Relaxed structures: Sc3NiAu2

In Sc3NiAu2, one Ni atom in 4 was replaced by Cu or Pt. All runs used one cell of 24 atoms, in which the atoms and the lattice relaxed.

Sc3NiAu2 (P4/mmm), relaxed in r2SCAN:
{"group": "P4/mmm", "cell": {"a": 3.281, "c": 10.09}, "sites": [["Au", "2h", 0.5, 0.5, 0.176], ["Ni", "1d", 0.5, 0.5, 0.5], ["Sc", "1a", 0, 0, 0], ["Sc", "2g", 0, 0, 0.3502]]}

Sc3NiAu2 (P4/mmm), relaxed in PBEsol:
{"group": "P4/mmm", "cell": {"a": 3.249, "c": 10.04}, "sites": [["Au", "2h", 0.5, 0.5, 0.1753], ["Ni", "1d", 0.5, 0.5, 0.5], ["Sc", "1a", 0, 0, 0], ["Sc", "2g", 0, 0, 0.3504]]}

Sc3NiAu2 (P4/mmm), relaxed in r2SCAN+rVV10:
{"group": "P4/mmm", "cell": {"a": 3.268, "c": 10.05}, "sites": [["Au", "2h", 0.5, 0.5, 0.1759], ["Ni", "1d", 0.5, 0.5, 0.5], ["Sc", "1a", 0, 0, 0], ["Sc", "2g", 0, 0, 0.3501]]}

Sc3NiAu2 (P4/mmm), relaxed in HSE06:
{"group": "P4/mmm", "cell": {"a": 3.29, "c": 10.11}, "sites": [["Au", "2h", 0.5, 0.5, 0.1757], ["Ni", "1d", 0.5, 0.5, 0.5], ["Sc", "1a", 0, 0, 0], ["Sc", "2g", 0, 0, 0.3503]]}

Cu substituting for Ni in Sc3NiAu2 (P4/mmm), 1 in 4, relaxed in r2SCAN:
{"group": "I4/mmm", "cell": {"a": 6.576, "c": 20.218}, "sites": [["Au", "4e", 0, 0, 0.1646], ["Au", "4e", 0, 0, 0.3386], ["Au", "8g", 0, 0.5, 0.1624], ["Cu", "2b", 0, 0, 0.5], ["Ni", "2a", 0, 0, 0], ["Ni", "4c", 0, 0.5, 0], ["Sc", "8f", 0.25, 0.25, 0.25], ["Sc", "16m", 0.2473, 0.2473, 0.0757]]}

Cu substituting for Ni in Sc3NiAu2 (P4/mmm), 1 in 4, relaxed in PBEsol:
{"group": "I4/mmm", "cell": {"a": 6.513, "c": 20.115}, "sites": [["Au", "4e", 0, 0, 0.1646], ["Au", "4e", 0, 0, 0.3387], ["Au", "8g", 0, 0.5, 0.1628], ["Cu", "2b", 0, 0, 0.5], ["Ni", "2a", 0, 0, 0], ["Ni", "4c", 0, 0.5, 0], ["Sc", "8f", 0.25, 0.25, 0.25], ["Sc", "16m", 0.2472, 0.2472, 0.0756]]}

Cu substituting for Ni in Sc3NiAu2 (P4/mmm), 1 in 4, relaxed in r2SCAN+rVV10:
{"group": "I4/mmm", "cell": {"a": 6.551, "c": 20.133}, "sites": [["Au", "4e", 0, 0, 0.1646], ["Au", "4e", 0, 0, 0.3385], ["Au", "8g", 0, 0.5, 0.1624], ["Cu", "2b", 0, 0, 0.5], ["Ni", "2a", 0, 0, 0], ["Ni", "4c", 0, 0.5, 0], ["Sc", "8f", 0.25, 0.25, 0.25], ["Sc", "16m", 0.2474, 0.2474, 0.0758]]}

Cu substituting for Ni in Sc3NiAu2 (P4/mmm), 1 in 4, relaxed in HSE06:
{"group": "I4/mmm", "cell": {"a": 6.594, "c": 20.283}, "sites": [["Au", "4e", 0, 0, 0.1659], ["Au", "4e", 0, 0, 0.3375], ["Au", "8g", 0, 0.5, 0.1626], ["Cu", "2b", 0, 0, 0.5], ["Ni", "2a", 0, 0, 0], ["Ni", "4c", 0, 0.5, 0], ["Sc", "8f", 0.25, 0.25, 0.25], ["Sc", "16m", 0.2467, 0.2467, 0.0759]]}

Pt substituting for Ni in Sc3NiAu2 (P4/mmm), 1 in 4, relaxed in r2SCAN:
{"group": "I4/mmm", "cell": {"a": 6.589, "c": 20.225}, "sites": [["Au", "4e", 0, 0, 0.1641], ["Au", "4e", 0, 0, 0.3339], ["Au", "8g", 0, 0.5, 0.1601], ["Ni", "2a", 0, 0, 0], ["Ni", "4c", 0, 0.5, 0], ["Pt", "2b", 0, 0, 0.5], ["Sc", "8f", 0.25, 0.25, 0.25], ["Sc", "16m", 0.2476, 0.2476, 0.0759]]}

Pt substituting for Ni in Sc3NiAu2 (P4/mmm), 1 in 4, relaxed in PBEsol:
{"group": "I4/mmm", "cell": {"a": 6.53, "c": 20.104}, "sites": [["Au", "4e", 0, 0, 0.164], ["Au", "4e", 0, 0, 0.335], ["Au", "8g", 0, 0.5, 0.1612], ["Ni", "2a", 0, 0, 0], ["Ni", "4c", 0, 0.5, 0], ["Pt", "2b", 0, 0, 0.5], ["Sc", "8f", 0.25, 0.25, 0.25], ["Sc", "16m", 0.2473, 0.2473, 0.0759]]}

Pt substituting for Ni in Sc3NiAu2 (P4/mmm), 1 in 4, relaxed in r2SCAN+rVV10:
{"group": "I4/mmm", "cell": {"a": 6.563, "c": 20.144}, "sites": [["Au", "4e", 0, 0, 0.1641], ["Au", "4e", 0, 0, 0.3344], ["Au", "8g", 0, 0.5, 0.1604], ["Ni", "2a", 0, 0, 0], ["Ni", "4c", 0, 0.5, 0], ["Pt", "2b", 0, 0, 0.5], ["Sc", "8f", 0.25, 0.25, 0.25], ["Sc", "16m", 0.2474, 0.2474, 0.076]]}

Pt substituting for Ni in Sc3NiAu2 (P4/mmm), 1 in 4, relaxed in HSE06:
{"group": "I4/mmm", "cell": {"a": 6.604, "c": 20.273}, "sites": [["Au", "4e", 0, 0, 0.1648], ["Au", "4e", 0, 0, 0.3338], ["Au", "8g", 0, 0.5, 0.1596], ["Ni", "2a", 0, 0, 0], ["Ni", "4c", 0, 0.5, 0], ["Pt", "2b", 0, 0, 0.5], ["Sc", "8f", 0.25, 0.25, 0.25], ["Sc", "16m", 0.2477, 0.2477, 0.0758]]}
